SrHg2As2 (P-3m1)

SrHg2As2 was modelled from SrZn2As2 (P-3m1) by replacing Zn by Hg.

r2SCAN: meta-GGA DFT (VASP), gave the structure
PBEsol: plane-wave DFT (VASP), relaxed for itself
PET-OMAD-S: machine-learned potential, relaxed for itself

Computing times, on virtual CPUs of a shared AMD EPYC server
Method | k-points | One run
r2SCAN (VASP) | 11×11×6 | not given
r2SCAN (GPAW) | 11×11×6 | 2.7 min on 8 CPUs
PBEsol (VASP) | 11×11×6 | not given
SCAN (GPAW) | 11×11×6 | 3.7 min on 6 CPUs
PET-OMAD-S | n/a | under 1 s on 1 CPU
One run is the wall time to compute the 5-atom cell from scratch, at fixed geometry with those k-points, plus any analysis of its bands, orbitals and charges, which differs between methods.

The density of states is a broadened average over interpolated bands, and can be 20% or more from the value at the Fermi level itself.

Property | Method and value
Formation energy (eV/atom) | r2SCAN gives −0.515, PBEsol gives −0.445, PET-OMAD-S gives −0.450
Volume per atom (Å³) | r2SCAN gives 26.38, PBEsol gives 25.48, PET-OMAD-S gives 25.32
Bulk modulus (GPa) | PET-OMAD-S gives 49
Density of states at E_F (states/eV per atom) | r2SCAN gives 0.06, PBEsol gives 0.08

It has no band gap in r2SCAN, and the states at the Fermi level are mainly As p.

At 0 K, PET-OMAD-S finds no imaginary vibration in a supercell of 20 atoms.

The crystal is trigonal (P-3m1). Its primitive cell in JSON:
{"lattice_angstrom": [[4.5191, 0.0, 0.0], [-2.2595, 3.9136, 0.0], [0.0, 0.0, 7.458]], "species": ["Hg", "Hg", "As", "As", "Sr"], "fractional": [[0.6667, 0.3333, 0.3465], [0.3333, 0.6667, 0.6535], [0.6667, 0.3333, 0.749], [0.3333, 0.6667, 0.251], [0.0, 0.0, 0.0]]}